Relaxed structures: Sb2Se2Te

In Sb2Se2Te, one Te atom in 7 was replaced by Si, Cl or Ge. All runs used one cell of 35 atoms, in which the atoms and the lattice relaxed.

Sb2Se2Te (R3m), relaxed in LDA (CP2K):
{"group": "R3m", "cell": {"a": 4.098, "c": 28.287}, "sites": [["Sb", "3a", 0, 0, 0.0031], ["Sb", "3a", 0, 0, 0.2092], ["Se", "3a", 0, 0, 0.605], ["Se", "3a", 0, 0, 0.8221], ["Te", "3a", 0, 0, 0.3989]]}

Si substituting for Te in Sb2Se2Te (R3m), 1 in 7, relaxed in r2SCAN+D3(BJ) (our DFT code):
{"group": "R3", "cell": {"a": 10.817, "c": 29.257}, "sites": [["Sb", "3a", 0, 0, 0.0671], ["Sb", "3a", 0, 0, 0.8549], ["Sb", "9b", 0.0424, 0.8072, 0.734], ["Sb", "9b", 0.0491, 0.8089, 0.5224], ["Sb", "9b", 0.1465, 0.4239, 0.0657], ["Sb", "9b", 0.1555, 0.4449, 0.8717], ["Se", "3a", 0, 0, 0.4621], ["Se", "3a", 0, 0, 0.6803], ["Se", "9b", 0.0437, 0.8112, 0.3463], ["Se", "9b", 0.0477, 0.8025, 0.127], ["Se", "9b", 0.1422, 0.4315, 0.461], ["Se", "9b", 0.1457, 0.4334, 0.6821], ["Si", "3a", 0, 0, 0.256], ["Te", "9b", 0.044, 0.8096, 0.9193], ["Te", "9b", 0.1477, 0.4324, 0.2531]]}

Si substituting for Te in Sb2Se2Te (R3m), 1 in 7, relaxed in rVV10 (our DFT code):
{"group": "R3", "cell": {"a": 11.09, "c": 29.185}, "sites": [["Sb", "3a", 0, 0, 0.0771], ["Sb", "3a", 0, 0, 0.2854], ["Sb", "9b", 0.0445, 0.2234, 0.9381], ["Sb", "9b", 0.0537, 0.2412, 0.7449], ["Sb", "9b", 0.1412, 0.7105, 0.0764], ["Sb", "9b", 0.142, 0.715, 0.2847], ["Se", "3a", 0, 0, 0.4649], ["Se", "3a", 0, 0, 0.6809], ["Se", "9b", 0.0437, 0.2351, 0.3486], ["Se", "9b", 0.0471, 0.2347, 0.13], ["Se", "9b", 0.1362, 0.7138, 0.6824], ["Se", "9b", 0.1467, 0.711, 0.4655], ["Si", "3a", 0, 0, 0.8872], ["Te", "9b", 0.0487, 0.2355, 0.5539], ["Te", "9b", 0.1428, 0.7116, 0.8876]]}

Si substituting for Te in Sb2Se2Te (R3m), 1 in 7, relaxed in r2SCAN+rVV10 (our DFT code):
{"group": "R3", "cell": {"a": 10.828, "c": 29.292}, "sites": [["Sb", "3a", 0, 0, 0.4264], ["Sb", "3a", 0, 0, 0.6385], ["Sb", "9b", 0.0423, 0.8071, 0.3054], ["Sb", "9b", 0.0493, 0.8091, 0.0938], ["Sb", "9b", 0.1462, 0.4237, 0.6371], ["Sb", "9b", 0.1555, 0.4448, 0.4432], ["Se", "3a", 0, 0, 0.0336], ["Se", "3a", 0, 0, 0.2517], ["Se", "9b", 0.0437, 0.8111, 0.9177], ["Se", "9b", 0.0477, 0.8027, 0.6984], ["Se", "9b", 0.142, 0.4313, 0.0324], ["Se", "9b", 0.1456, 0.4331, 0.2534], ["Si", "3a", 0, 0, 0.8274], ["Te", "9b", 0.0438, 0.8096, 0.4908], ["Te", "9b", 0.1477, 0.4325, 0.8245]]}

Si substituting for Te in Sb2Se2Te (R3m), 1 in 7, relaxed in LDA (CP2K):
{"group": "R3", "cell": {"a": 10.775, "c": 28.008}, "sites": [["Sb", "3a", 0, 0, 0.0663], ["Sb", "3a", 0, 0, 0.858], ["Sb", "9b", 0.0435, 0.8069, 0.7327], ["Sb", "9b", 0.0497, 0.8098, 0.5253], ["Sb", "9b", 0.1442, 0.4267, 0.0644], ["Sb", "9b", 0.1576, 0.4472, 0.8713], ["Se", "3a", 0, 0, 0.4612], ["Se", "3a", 0, 0, 0.6766], ["Se", "9b", 0.0442, 0.8157, 0.3412], ["Se", "9b", 0.0472, 0.8046, 0.1272], ["Se", "9b", 0.1389, 0.4307, 0.4609], ["Se", "9b", 0.146, 0.4302, 0.6777], ["Si", "3a", 0, 0, 0.2608], ["Te", "9b", 0.0455, 0.8098, 0.9237], ["Te", "9b", 0.1463, 0.4306, 0.2573]]}

Cl substituting for Te in Sb2Se2Te (R3m), 1 in 7, relaxed in r2SCAN+D3(BJ) (our DFT code):
{"group": "R3", "cell": {"a": 10.951, "c": 29.382}, "sites": [["Cl", "3a", 0, 0, 0.8162], ["Sb", "3a", 0, 0, 0.432], ["Sb", "3a", 0, 0, 0.6407], ["Sb", "9b", 0.0474, 0.8081, 0.099], ["Sb", "9b", 0.0477, 0.8046, 0.303], ["Sb", "9b", 0.136, 0.4205, 0.4266], ["Sb", "9b", 0.1476, 0.4303, 0.6405], ["Se", "3a", 0, 0, 0.0317], ["Se", "3a", 0, 0, 0.2546], ["Se", "9b", 0.0431, 0.8082, 0.9218], ["Se", "9b", 0.0508, 0.8088, 0.6993], ["Se", "9b", 0.1311, 0.4275, 0.0385], ["Se", "9b", 0.1481, 0.4253, 0.2558], ["Te", "9b", 0.0497, 0.8094, 0.4899], ["Te", "9b", 0.1405, 0.426, 0.8233]]}

Cl substituting for Te in Sb2Se2Te (R3m), 1 in 7, relaxed in rVV10 (our DFT code):
{"group": "R3", "cell": {"a": 11.211, "c": 29.135}, "sites": [["Cl", "3a", 0, 0, 0.7546], ["Sb", "3a", 0, 0, 0.1368], ["Sb", "3a", 0, 0, 0.9323], ["Sb", "9b", 0.0485, 0.2352, 0.5998], ["Sb", "9b", 0.0492, 0.246, 0.8103], ["Sb", "9b", 0.1393, 0.7155, 0.9361], ["Sb", "9b", 0.1415, 0.7132, 0.1371], ["Se", "3a", 0, 0, 0.3191], ["Se", "3a", 0, 0, 0.5391], ["Se", "9b", 0.0368, 0.2382, 0.2002], ["Se", "9b", 0.0544, 0.2416, 0.9855], ["Se", "9b", 0.1425, 0.7158, 0.5384], ["Se", "9b", 0.144, 0.7121, 0.3194], ["Te", "9b", 0.0479, 0.2406, 0.4117], ["Te", "9b", 0.1427, 0.7176, 0.7448]]}

Cl substituting for Te in Sb2Se2Te (R3m), 1 in 7, relaxed in r2SCAN+rVV10 (our DFT code):
{"group": "R3", "cell": {"a": 10.959, "c": 29.393}, "sites": [["Cl", "3a", 0, 0, 0.2448], ["Sb", "3a", 0, 0, 0.0692], ["Sb", "3a", 0, 0, 0.8607], ["Sb", "9b", 0.0474, 0.8082, 0.5276], ["Sb", "9b", 0.0476, 0.8046, 0.7315], ["Sb", "9b", 0.1361, 0.4205, 0.8552], ["Sb", "9b", 0.1475, 0.4303, 0.069], ["Se", "3a", 0, 0, 0.4604], ["Se", "3a", 0, 0, 0.6831], ["Se", "9b", 0.0431, 0.8082, 0.3502], ["Se", "9b", 0.0507, 0.8087, 0.1279], ["Se", "9b", 0.1312, 0.4276, 0.467], ["Se", "9b", 0.148, 0.4253, 0.6843], ["Te", "9b", 0.0498, 0.8094, 0.9186], ["Te", "9b", 0.1405, 0.426, 0.252]]}

Cl substituting for Te in Sb2Se2Te (R3m), 1 in 7, relaxed in HSE06+D3(BJ) (our DFT code):
{"group": "R3", "cell": {"a": 10.788, "c": 28.244}, "sites": [["Cl", "3a", 0, 0, 0.1039], ["Sb", "3a", 0, 0, 0.7195], ["Sb", "3a", 0, 0, 0.925], ["Sb", "9b", 0.0463, 0.8085, 0.3861], ["Sb", "9b", 0.0475, 0.8056, 0.588], ["Sb", "9b", 0.1361, 0.4198, 0.7136], ["Sb", "9b", 0.1467, 0.4306, 0.9244], ["Se", "3a", 0, 0, 0.3184], ["Se", "3a", 0, 0, 0.5371], ["Se", "9b", 0.0454, 0.8102, 0.2041], ["Se", "9b", 0.0492, 0.8084, 0.9852], ["Se", "9b", 0.1334, 0.4279, 0.3232], ["Se", "9b", 0.1462, 0.4255, 0.5382], ["Te", "9b", 0.0501, 0.8101, 0.7794], ["Te", "9b", 0.1404, 0.4268, 0.1126]]}

Cl substituting for Te in Sb2Se2Te (R3m), 1 in 7, relaxed in LDA (CP2K):
{"group": "R3", "cell": {"a": 10.89, "c": 28.055}, "sites": [["Cl", "3a", 0, 0, 0.7526], ["Sb", "3a", 0, 0, 0.1373], ["Sb", "3a", 0, 0, 0.9326], ["Sb", "9b", 0.0483, 0.2365, 0.6], ["Sb", "9b", 0.0491, 0.2448, 0.8095], ["Sb", "9b", 0.139, 0.7139, 0.9354], ["Sb", "9b", 0.1423, 0.7131, 0.138], ["Se", "3a", 0, 0, 0.3207], ["Se", "3a", 0, 0, 0.5382], ["Se", "9b", 0.0389, 0.2382, 0.2011], ["Se", "9b", 0.0527, 0.2406, 0.9871], ["Se", "9b", 0.142, 0.7151, 0.5382], ["Se", "9b", 0.1443, 0.7134, 0.3209], ["Te", "9b", 0.0478, 0.2399, 0.4101], ["Te", "9b", 0.1428, 0.717, 0.7432]]}

Ge substituting for Te in Sb2Se2Te (R3m), 1 in 7, relaxed in r2SCAN+D3(BJ) (our DFT code):
{"group": "R3", "cell": {"a": 10.826, "c": 29.315}, "sites": [["Ge", "3a", 0, 0, 0.8852], ["Sb", "3a", 0, 0, 0.076], ["Sb", "3a", 0, 0, 0.2877], ["Sb", "9b", 0.0446, 0.2246, 0.9386], ["Sb", "9b", 0.0563, 0.2432, 0.7437], ["Sb", "9b", 0.1409, 0.7092, 0.0753], ["Sb", "9b", 0.1417, 0.7147, 0.2871], ["Se", "3a", 0, 0, 0.4622], ["Se", "3a", 0, 0, 0.6807], ["Se", "9b", 0.0445, 0.2352, 0.3486], ["Se", "9b", 0.0455, 0.2332, 0.1274], ["Se", "9b", 0.1364, 0.7146, 0.6826], ["Se", "9b", 0.1436, 0.7103, 0.4628], ["Te", "9b", 0.0476, 0.2339, 0.5569], ["Te", "9b", 0.1433, 0.7106, 0.8905]]}

Ge substituting for Te in Sb2Se2Te (R3m), 1 in 7, relaxed in rVV10 (our DFT code):
{"group": "R3", "cell": {"a": 11.104, "c": 29.197}, "sites": [["Ge", "3a", 0, 0, 0.2583], ["Sb", "3a", 0, 0, 0.0656], ["Sb", "3a", 0, 0, 0.8576], ["Sb", "9b", 0.0443, 0.8085, 0.7332], ["Sb", "9b", 0.0468, 0.8077, 0.5249], ["Sb", "9b", 0.1462, 0.4255, 0.0647], ["Sb", "9b", 0.1516, 0.4397, 0.8707], ["Se", "3a", 0, 0, 0.4619], ["Se", "3a", 0, 0, 0.6782], ["Se", "9b", 0.0443, 0.8129, 0.3442], ["Se", "9b", 0.0473, 0.8033, 0.1271], ["Se", "9b", 0.1422, 0.4316, 0.4609], ["Se", "9b", 0.1455, 0.4319, 0.6796], ["Te", "9b", 0.045, 0.8099, 0.9217], ["Te", "9b", 0.1458, 0.4317, 0.2553]]}

Ge substituting for Te in Sb2Se2Te (R3m), 1 in 7, relaxed in r2SCAN+rVV10 (our DFT code):
{"group": "R3", "cell": {"a": 10.836, "c": 29.341}, "sites": [["Ge", "3a", 0, 0, 0.2577], ["Sb", "3a", 0, 0, 0.0669], ["Sb", "3a", 0, 0, 0.8552], ["Sb", "9b", 0.0424, 0.8074, 0.7342], ["Sb", "9b", 0.0482, 0.8085, 0.5224], ["Sb", "9b", 0.1463, 0.4234, 0.0659], ["Sb", "9b", 0.1533, 0.4421, 0.871], ["Se", "3a", 0, 0, 0.4622], ["Se", "3a", 0, 0, 0.6806], ["Se", "9b", 0.0436, 0.8102, 0.3467], ["Se", "9b", 0.048, 0.8032, 0.1269], ["Se", "9b", 0.1423, 0.4312, 0.461], ["Se", "9b", 0.1456, 0.4332, 0.6821], ["Te", "9b", 0.0438, 0.8099, 0.9191], ["Te", "9b", 0.1471, 0.4329, 0.2527]]}

Ge substituting for Te in Sb2Se2Te (R3m), 1 in 7, relaxed in LDA (CP2K):
{"group": "R3", "cell": {"a": 10.784, "c": 28.091}, "sites": [["Ge", "3a", 0, 0, 0.8828], ["Sb", "3a", 0, 0, 0.0767], ["Sb", "3a", 0, 0, 0.2843], ["Sb", "9b", 0.0447, 0.2236, 0.9401], ["Sb", "9b", 0.0506, 0.2401, 0.7447], ["Sb", "9b", 0.1406, 0.7104, 0.0765], ["Sb", "9b", 0.1426, 0.7154, 0.284], ["Se", "3a", 0, 0, 0.4659], ["Se", "3a", 0, 0, 0.6816], ["Se", "9b", 0.0432, 0.2365, 0.3485], ["Se", "9b", 0.0488, 0.2366, 0.1315], ["Se", "9b", 0.1387, 0.7141, 0.6822], ["Se", "9b", 0.1468, 0.7115, 0.4671], ["Te", "9b", 0.0482, 0.2364, 0.5527], ["Te", "9b", 0.1433, 0.7127, 0.8862]]}
